Relaxed structures: YScMn2CSi2

In YScMn2CSi2, one Mn atom in 8 (site 1 of 2) was replaced by V, Ni or Cu. All runs used one cell of 28 atoms, in which the atoms and the lattice relaxed.

YScMn2CSi2 (Cm), spin-polarized, relaxed in PBEsol:
{"group": "Cm", "cell": {"a": 10.333, "b": 3.698, "c": 6.646, "beta": 127.22}, "sites": [["C", "2a", 0.0748, 0.5, 0.3099], ["Mn", "2a", 0.2738, 0.5, 0.384], ["Mn", "2a", 0.3693, 0, 0.2119], ["Sc", "2a", 0.1366, 0, 0.5856], ["Si", "2a", 0.2154, 0.5, 0.9816], ["Si", "2a", 0.4239, 0, 0.6036], ["Y", "2a", 0.0013, 0, 0.0006]]}

V substituting for Mn (site 1 of 2) in YScMn2CSi2 (Cm), 1 in 8, spin-polarized, relaxed in r2SCAN:
28
Lattice="0 -7.4677 0 4.0639 -3.7339 -5.4415 6.4033 -3.7339 5.4747" pbc="T T T"
Y 4.078 -7.468 -5.418
C 3.595 -9.335 -3.748
C 3.595 -5.601 -3.748
Mn 5.399 -9.337 -3.359
Mn 5.399 -5.599 -3.359
Sc 3.101 -7.468 -2.258
Sc 3.118 -3.734 -2.298
Si 6.034 -7.468 -2.091
Si 6.002 -11.202 -2.029
Si 2.321 -5.568 -0.198
Si 2.321 -1.9 -0.198
Si 7.568 -11.202 -0.107
Si 7.576 -7.468 -0.129
Y 5.246 -9.318 0.062
Y 5.246 -5.617 0.062
Mn 8.233 -13.061 1.184
Mn 8.233 -9.342 1.184
V 2.924 -7.468 1.188
Mn 2.995 -3.734 1.192
C 4.731 -7.468 1.713
C 4.784 -3.734 1.732
Mn 6.567 -11.202 2.103
Mn 6.594 -7.468 2.101
Sc 4.3 -9.312 3.204
Sc 4.3 -5.623 3.204
Si 7.215 -9.338 3.346
Si 7.215 -5.597 3.346
Y 6.394 -3.734 5.462

V substituting for Mn (site 1 of 2) in YScMn2CSi2 (Cm), 1 in 8, spin-polarized, relaxed in PBEsol:
28
Lattice="0 -7.3338 0 4.0099 -3.6669 -5.3517 6.338 -3.6669 5.3992" pbc="T T T"
Y 4.011 -7.334 -5.336
C 3.557 -9.178 -3.702
C 3.557 -5.49 -3.702
Mn 5.332 -9.201 -3.314
Mn 5.332 -5.466 -3.314
Sc 3.073 -7.334 -2.227
Sc 3.117 -3.667 -2.244
Si 5.951 -7.334 -2.107
Si 5.947 -11.001 -1.979
Si 2.281 -5.437 -0.164
Si 2.281 -1.897 -0.164
Si 7.471 -7.334 -0.101
Si 7.475 -11.001 -0.026
Y 5.174 -9.157 0.053
Y 5.174 -5.51 0.053
Mn 8.153 -12.858 1.188
Mn 8.153 -9.143 1.188
V 2.891 -7.334 1.187
Mn 2.976 -3.667 1.177
C 4.724 -7.334 1.707
C 4.712 -3.667 1.708
Mn 6.468 -11.001 2.113
Mn 6.509 -7.334 2.061
Sc 4.253 -9.154 3.177
Sc 4.253 -5.513 3.177
Si 7.14 -9.147 3.272
Si 7.14 -5.521 3.272
Y 6.326 -3.667 5.362

Ni substituting for Mn (site 1 of 2) in YScMn2CSi2 (Cm), 1 in 8, spin-polarized, relaxed in r2SCAN:
28
Lattice="0 -7.4916 0 4.0724 -3.7458 -5.3698 6.3564 -3.7458 5.3565" pbc="T T T"
Y 4.077 -7.492 -5.359
Y 4.111 -11.237 -5.329
C 3.564 -9.36 -3.696
C 3.564 -5.624 -3.696
Mn 5.359 -9.329 -3.309
Mn 5.359 -5.654 -3.309
Si 6.055 -11.237 -2.161
Sc 3.093 -7.492 -2.231
Sc 3.091 -3.746 -2.22
Si 6.06 -7.492 -2.082
Si 7.543 -11.237 -0.173
Si 7.56 -7.492 -0.137
Si 2.341 -5.61 -0.104
Si 2.341 -1.881 -0.104
Y 5.228 -9.366 -0.005
Y 5.228 -5.617 -0.005
Mn 8.174 -13.099 1.128
Mn 8.174 -9.375 1.128
Ni 3.021 -7.492 1.095
Mn 2.962 -3.746 1.136
C 4.696 -3.746 1.633
C 4.79 -7.492 1.681
Mn 6.516 -11.237 2.036
Mn 6.508 -7.492 2.049
Sc 4.25 -9.373 3.119
Sc 4.25 -5.61 3.119
Si 7.173 -9.365 3.271
Si 7.173 -5.618 3.271

Ni substituting for Mn (site 1 of 2) in YScMn2CSi2 (Cm), 1 in 8, spin-polarized, relaxed in PBEsol:
28
Lattice="0 -7.5722 0 4.0413 -3.7861 -5.1889 6.267 -3.7861 5.145" pbc="T T T"
C 3.555 -9.463 -3.592
C 3.555 -5.681 -3.592
Mn 5.298 -9.445 -3.169
Mn 5.298 -5.699 -3.169
Si 5.932 -11.358 -2.154
Sc 3.066 -7.572 -2.174
Sc 3.043 -3.786 -2.16
Si 5.958 -7.572 -2.087
Si 7.455 -11.358 -0.129
Si 7.477 -7.572 -0.07
Si 2.302 -5.662 -0.056
Si 2.302 -1.91 -0.056
Y 5.183 -9.473 -0.006
Y 0.073 -7.572 0.029
Y 5.183 -5.671 -0.006
Y 0.015 -3.786 -0.019
Mn 8.112 -13.235 1.018
Mn 8.112 -9.482 1.018
Ni 2.981 -7.572 1.013
Mn 2.95 -3.786 1.074
C 4.72 -7.572 1.645
C 4.672 -3.786 1.58
Mn 6.427 -11.358 1.958
Mn 6.408 -7.572 2
Sc 4.156 -9.493 3.016
Sc 4.156 -5.651 3.016
Si 7.085 -9.481 3.052
Si 7.085 -5.664 3.052

Cu substituting for Mn (site 1 of 2) in YScMn2CSi2 (Cm), 1 in 8, spin-polarized, relaxed in r2SCAN:
28
Lattice="0 -7.4893 0 4.072 -3.7446 -5.3833 6.3743 -3.7446 5.3843" pbc="T T T"
Y 4.074 -7.489 -5.372
C 3.569 -9.359 -3.71
C 3.569 -5.619 -3.71
Mn 5.37 -9.331 -3.326
Mn 5.37 -5.647 -3.326
Sc 3.094 -7.489 -2.241
Sc 3.108 -3.745 -2.242
Si 6.03 -11.234 -2.116
Si 6.045 -7.489 -2.075
Si 7.55 -11.234 -0.155
Si 7.575 -7.489 -0.137
Si 2.331 -5.561 -0.135
Si 2.331 -1.928 -0.135
Y 5.231 -9.361 0.019
Y 0.039 -7.489 0.027
Y 5.231 -5.618 0.019
Mn 8.194 -13.099 1.141
Mn 8.194 -9.369 1.141
Cu 2.999 -7.489 1.079
Mn 2.972 -3.745 1.164
C 4.833 -7.489 1.734
C 4.707 -3.745 1.66
Mn 6.533 -11.234 2.056
Mn 6.547 -7.489 2.06
Sc 4.268 -9.372 3.148
Sc 4.268 -5.606 3.148
Si 7.19 -9.356 3.287
Si 7.19 -5.623 3.287

Cu substituting for Mn (site 1 of 2) in YScMn2CSi2 (Cm), 1 in 8, spin-polarized, relaxed in PBEsol:
28
Lattice="0 -7.5571 0 4.035 -3.7785 -5.2093 6.2839 -3.7785 5.1857" pbc="T T T"
C 3.556 -9.445 -3.615
C 3.556 -5.669 -3.615
Mn 5.302 -9.43 -3.187
Mn 5.302 -5.684 -3.187
Sc 3.071 -7.557 -2.197
Sc 3.058 -3.779 -2.174
Si 5.9 -11.336 -2.106
Si 5.948 -7.557 -2.079
Si 7.454 -11.336 -0.11
Si 7.488 -7.557 -0.074
Si 2.291 -5.607 -0.088
Si 2.291 -1.95 -0.088
Y 5.182 -9.456 0.018
Y 0.074 -7.557 0.019
Y 5.182 -5.658 0.018
Mn 8.126 -13.213 1.038
Mn 8.126 -9.458 1.038
Cu 2.957 -7.557 1.017
Mn 2.956 -3.779 1.1
C 4.68 -3.779 1.612
C 4.755 -7.557 1.708
Mn 6.438 -11.336 1.992
Mn 6.444 -7.557 2.011
Sc 4.171 -9.48 3.055
Si 7.105 -9.46 3.083
Si 7.105 -5.655 3.083
Sc 4.171 -5.634 3.055
Y 6.291 -7.557 5.16
